Relaxed structures: Sr2Cu6P5

The amount of As in Sr2Cu6P5 was varied, by putting it in place of one P atom (site 3 of 3) in cells of 26 and 13 atoms. In each cell the atoms and the lattice relaxed.

Sr2Cu6P5 (I4/mmm), relaxed in r2SCAN:
{"group": "I4/mmm", "cell": {"a": 4.093, "c": 24.529}, "sites": [["Cu", "4d", 0, 0.5, 0.25], ["Cu", "8g", 0, 0.5, 0.0518], ["P", "2b", 0, 0, 0.5], ["P", "4e", 0, 0, 0.1036], ["P", "4e", 0, 0, 0.1984], ["Sr", "4e", 0, 0, 0.3513]]}

As substituting for P (site 3 of 3) in Sr2Cu6P5 (I4/mmm), 10% As, relaxed in r2SCAN:
26
Lattice="4.1044 4.1044 0 4.1075 -4.1075 0 2.0522 2.0522 -12.341" pbc="T T T"
P 4.104 4.104 -12.289
Cu 6.121 0.004 -11.056
Cu 4.112 2.014 -11.056
Cu 8.205 2.087 -11.056
Cu 6.195 4.097 -11.056
P 2.052 2.052 -9.793
P 6.158 2.051 -9.784
Sr 4.104 4.104 -8.742
Sr 4.106 -0.002 -8.641
P 2.052 2.052 -7.463
P 6.158 2.051 -7.46
Cu 6.272 -0.001 -6.221
Cu 8.209 1.937 -6.221
Cu 4.107 2.165 -6.221
Cu 6.044 4.102 -6.221
As 4.106 -0.002 -4.936
P 4.104 4.104 -4.857
Sr 2.052 2.052 -3.668
Sr 6.158 2.051 -3.642
P 4.106 -0.002 -2.469
P 4.104 4.104 -2.537
Cu 4.133 -2.07 -1.257
Cu 2.037 0.026 -1.257
Cu 6.175 -0.029 -1.257
Cu 4.079 2.067 -1.257
P 6.158 2.051 -0.014

As substituting for P (site 3 of 3) in Sr2Cu6P5 (I4/mmm), 10% As, relaxed in PBE:
26
Lattice="4.1248 4.1248 0 4.129 -4.129 0 2.0624 2.0624 -12.4687" pbc="T T T"
P 4.125 4.125 -12.419
Cu 6.158 0.003 -11.164
Cu 4.132 2.029 -11.164
Cu 8.247 2.092 -11.164
Cu 6.221 4.118 -11.164
P 2.062 2.062 -9.891
P 6.189 2.06 -9.882
Sr 4.125 4.125 -8.826
Sr 4.127 -0.002 -8.733
P 2.062 2.062 -7.543
P 6.189 2.06 -7.539
Cu 6.3 -0.002 -6.289
Cu 8.252 1.95 -6.289
Cu 4.127 2.171 -6.289
Cu 6.079 4.123 -6.289
As 4.127 -0.002 -4.985
P 4.125 4.125 -4.908
Sr 2.062 2.062 -3.706
Sr 6.189 2.06 -3.685
P 4.125 4.125 -2.565
P 4.127 -0.002 -2.492
Cu 4.15 -2.081 -1.275
Cu 2.048 0.021 -1.275
Cu 6.206 -0.026 -1.275
Cu 4.103 2.077 -1.275
P 6.189 2.06 -0.008

As substituting for P (site 3 of 3) in Sr2Cu6P5 (I4/mmm), 20% As, relaxed in r2SCAN:
13
Lattice="0 -4.1136 0 -4.1136 0 0 2.0568 -2.0568 -12.457" pbc="T T T"
P 0 -4.114 -12.414
Cu -2.057 -4.114 -11.156
Cu 0 -2.057 -11.156
P -2.057 -2.057 -9.885
Sr 0 -4.114 -8.799
P -2.057 -2.057 -7.556
Cu -2.057 -4.114 -6.341
Cu 0 -2.057 -6.341
As 0 -4.114 -4.944
Sr -2.057 -2.057 -3.663
P 0 -4.114 -2.466
Cu -2.057 -4.114 -1.239
Cu 0 -2.057 -1.239

As substituting for P (site 3 of 3) in Sr2Cu6P5 (I4/mmm), 20% As, relaxed in PBE:
13
Lattice="0 -4.1181 0 -4.1181 0 0 2.0591 -2.0591 -12.7304" pbc="T T T"
P 0 -4.118 -12.667
Cu -2.059 -4.118 -11.386
Cu 0 -2.059 -11.386
P -2.059 -2.059 -10.097
Sr 0 -4.118 -8.994
P -2.059 -2.059 -7.751
Cu -2.059 -4.118 -6.52
Cu 0 -2.059 -6.52
As 0 -4.118 -5.089
Sr -2.059 -2.059 -3.741
P 0 -4.118 -2.482
Cu -2.059 -4.118 -1.24
Cu 0 -2.059 -1.24
